Relaxed structures: CoRh4Al5

Hydrostatic pressure was applied to CoRh4Al5. The atoms and the lattice relaxed at each pressure.

CoRh4Al5 (P4/m), relaxed in r2SCAN (GPAW):
{"group": "P4/m", "cell": {"a": 6.614, "c": 2.968}, "sites": [["Al", "1c", 0.5, 0.5, 0], ["Al", "4j", 0.0975, 0.7104, 0], ["Co", "1b", 0, 0, 0.5], ["Rh", "4k", 0.1981, 0.3996, 0.5]]}

CoRh4Al5 (P4/m), relaxed in PBE (CP2K):
{"group": "P4/m", "cell": {"a": 6.648, "c": 2.983}, "sites": [["Al", "1c", 0.5, 0.5, 0], ["Al", "4j", 0.0975, 0.7112, 0], ["Co", "1b", 0, 0, 0.5], ["Rh", "4k", 0.198, 0.4001, 0.5]]}

CoRh4Al5 (P4/m), at 5 GPa, relaxed in PBEsol (VASP):
{"group": "P4/m", "cell": {"a": 6.529, "c": 2.93}, "sites": [["Al", "1c", 0.5, 0.5, 0], ["Al", "4j", 0.0976, 0.7109, 0], ["Co", "1b", 0, 0, 0.5], ["Rh", "4k", 0.1981, 0.4009, 0.5]]}

CoRh4Al5 (P4/m), at 10 GPa, relaxed in PBEsol (VASP):
{"group": "P4/m", "cell": {"a": 6.484, "c": 2.91}, "sites": [["Al", "1c", 0.5, 0.5, 0], ["Al", "4j", 0.0976, 0.7112, 0], ["Co", "1b", 0, 0, 0.5], ["Rh", "4k", 0.1981, 0.4011, 0.5]]}

CoRh4Al5 (P4/m), at 20 GPa, relaxed in PBEsol (VASP):
{"group": "P4/m", "cell": {"a": 6.405, "c": 2.874}, "sites": [["Al", "1c", 0.5, 0.5, 0], ["Al", "4j", 0.0976, 0.7116, 0], ["Co", "1b", 0, 0, 0.5], ["Rh", "4k", 0.198, 0.4013, 0.5]]}

CoRh4Al5 (P4/m), at 20 GPa, relaxed in r2SCAN (GPAW):
{"group": "P4/m", "cell": {"a": 6.439, "c": 2.888}, "sites": [["Al", "1c", 0.5, 0.5, 0], ["Al", "4j", 0.0975, 0.7113, 0], ["Co", "1b", 0, 0, 0.5], ["Rh", "4k", 0.198, 0.4003, 0.5]]}

CoRh4Al5 (P4/m), at 20 GPa, relaxed in PBE (CP2K):
{"group": "P4/m", "cell": {"a": 6.458, "c": 2.898}, "sites": [["Al", "1c", 0.5, 0.5, 0], ["Al", "4j", 0.0975, 0.7121, 0], ["Co", "1b", 0, 0, 0.5], ["Rh", "4k", 0.1978, 0.4008, 0.5]]}
